Relaxed structures: PtFe5

In PtFe5, the spins of the Fe atoms were started parallel, alternating in sign from one plane of Fe to the next, or absent. The atoms, the lattice and the sizes of the moments relaxed in each state.

PtFe5 (C2/m), spins ferromagnetic, relaxed in r2SCAN (our DFT code):
{"group": "C2/m", "cell": {"a": 9.326, "b": 2.903, "c": 5.842, "beta": 108.14}, "sites": [["Fe", "2c", 0, 0, 0.5], ["Fe", "4i", 0.1686, 0.5, 0.3444], ["Fe", "4i", 0.1722, 0.5, 0.826], ["Pt", "2a", 0, 0, 0]]}

PtFe5 (C2/m), spins ferromagnetic, relaxed in HSE06 (our DFT code):
{"group": "C2/m", "cell": {"a": 9.425, "b": 2.956, "c": 5.829, "beta": 107.61}, "sites": [["Fe", "2c", 0, 0, 0.5], ["Fe", "4i", 0.166, 0.5, 0.3441], ["Fe", "4i", 0.1726, 0.5, 0.8266], ["Pt", "2a", 0, 0, 0]]}

PtFe5 (C2/m), no spin, relaxed in PBEsol (VASP):
{"group": "C2/m", "cell": {"a": 10.623, "b": 2.508, "c": 5.008, "beta": 103.53}, "sites": [["Fe", "2c", 0, 0, 0.5], ["Fe", "4i", 0.1721, 0.5, 0.353], ["Fe", "4i", 0.1747, 0.5, 0.8229], ["Pt", "2a", 0, 0, 0]]}

PtFe5 (C2/m), no spin, relaxed in r2SCAN (our DFT code):
{"group": "C2/m", "cell": {"a": 10.643, "b": 2.516, "c": 5.031, "beta": 103.55}, "sites": [["Fe", "2c", 0, 0, 0.5], ["Fe", "4i", 0.1722, 0.5, 0.3543], ["Fe", "4i", 0.1751, 0.5, 0.822], ["Pt", "2a", 0, 0, 0]]}

PtFe5 (C2/m), no spin, relaxed in HSE06 (our DFT code):
{"group": "C2/m", "cell": {"a": 10.748, "b": 2.525, "c": 5.017, "beta": 103.29}, "sites": [["Fe", "2c", 0, 0, 0.5], ["Fe", "4i", 0.1703, 0.5, 0.3434], ["Fe", "4i", 0.1719, 0.5, 0.8266], ["Pt", "2a", 0, 0, 0]]}
